Computed properties of RuZnB4 (Pmm2)

The starting structure is that of RuB2 (Pmmn), with 1/2 of the Ru replaced by Zn in one ordered arrangement.

VASP relaxed the cell in PBE, with PBE PAW potentials (B, Zn, Ru_pv), a 520 eV cutoff, Gaussian smearing of 0.1 eV. A copy was also relaxed with the machine-learned potential PET-OMat-S.

Computing times, on virtual CPUs of a shared server
Method | k-points | One run
PBE (VASP) | 13×8×9 | 1.8 min on 1 CPU
PET-OMat-S | n/a | under 1 s on 1 CPU
One run is the wall time to compute the 6-atom cell from scratch, at fixed geometry with those k-points, plus any analysis of its bands, orbitals and charges, which differs between methods.

The density of states is a broadened average over interpolated bands, and can be 20% or more from the value at the Fermi level itself.

The crystal is orthorhombic (Pmm2). Its primitive cell in fractional coordinates:
a, b, c = 2.846, 4.771, 4.073 Å; α, β, γ = 90°, 90°, 90°
B 0 0.8116 0.3758
B 0.5 0.6809 0.6149
B 0 0.1884 0.3758
B 0.5 0.3191 0.6149
Zn 0 0 0.8837
Ru 0.5 0.5 0.1349

At 0 K, PBE finds no imaginary vibration at the zone centre. In PBE it is unstable against its elements.

Property | PBE | PET-OMat-S
Formation energy (eV/atom) | 0.193 | 0.219
Volume per atom (Å³) | 9.22 | 9.24
Bulk modulus (GPa) | 210 | 203
Density of states at E_F (states/eV per atom) | 0.38 | n/a
Shear modulus (GPa) | 110 | 78
Highest phonon at Γ (cm⁻¹) | 821 | 771

It has no band gap in PBE.